Al2InGaTe2Se2 (Pm)

This crystal was modelled from In3GaTe2Se2 (R3m; itself made from InSe by substitution) by replacing 66.7% of the In by Al in an ordered pattern.

VASP relaxed the cell in HSE06+D3, with PBE PAW potentials (Al, Ga_d, Se, In_d, Te_GW), a 450 eV cutoff, Gaussian smearing of 0.02 eV, 25% exact exchange screened at 0.2 1/Å, and energies, forces and stresses corrected to twice the k-points along each axis by r2SCAN's change. A copy was also relaxed with r2SCAN+D3(BJ) (VASP).

Computing times, on virtual CPUs of a shared Intel Xeon server
Method | k-points | One run
HSE06+D3 (VASP) | 3×2×1 | 3.5 min on 8 CPUs
r2SCAN+D3(BJ) (VASP) | 6×3×2 | 3.8 min on 4 CPUs
r2SCAN+D4 (VASP) | 6×3×2 | 14 min on 2 CPUs
mTASK (VASP) | 6×3×2 | 30 min on 2 CPUs
One run is the wall time to compute the 16-atom cell from scratch, at fixed geometry with those k-points, plus any analysis of its bands, orbitals and charges, which differs between methods. Semilocal runs correct the energies, forces and stresses of HSE06+D3 (VASP) for a coarse k-mesh, and a single run's time leaves them out.

Spin-orbit coupling is left out of the properties listed below, though the crystal holds Te. HSE06+D3 (VASP): In tests on layered crystals, this functional mostly had a layer's own lattice within 1%, but put the layers 2 to 3% too far apart. The HSE06+D3 k-mesh is coarse, which can put its gap about 0.1 eV off.

The crystal is monoclinic (Pm). Its primitive cell in extended XYZ format, in Å:
16
Lattice="-1.9816 -3.4323 0 5.9382 -3.4284 -0.0039 1.9716 -1.1383 17.2401" pbc="T T T"
Ga 1.975 -3.428 2.701
Ga 5.935 -3.427 2.7
Se 1.964 -3.422 16.429
Se 5.925 -3.421 16.422
Se 3.954 -2.283 3.775
Se -0.004 -2.286 3.776
Al 1.974 -3.428 0.203
Al 5.933 -3.425 0.203
Al 5.915 -5.703 11.609
Al 3.934 -2.271 8.487
In 3.983 -2.3 11.148
In 5.962 -5.73 8.949
Te 3.974 -4.583 7.293
Te 1.956 -1.129 7.296
Te 3.938 -4.562 12.808
Te 1.997 -1.153 12.815

Property | Method and value
Band gap (eV) | HSE06+D3 gives 1.45, r2SCAN+D3(BJ) gives 1.03
Formation energy (eV/atom) | r2SCAN+D3(BJ) gives −0.550
Volume per atom (Å³) | HSE06+D3 gives 29.28, r2SCAN+D3(BJ) gives 28.79

In HSE06+D3 the gap is direct in this ordered cell; the valence edge is mainly Se p and Te p. mTASK in the program VASP disagrees on the band gap, giving 2.08 eV. Rev-vdW-DF2 in the program VASP disagrees on the band gap, giving 0.43 eV.

At 0 K, the machine-learned potential PET-MAD-S 1.6+D3(BJ) finds no imaginary vibration in a supercell of 64 atoms. Its HSE06+D3 energy of mixing from In3GaTe2Se2 and Al3GaTe2Se2 in the R3m structure is −7 meV/atom.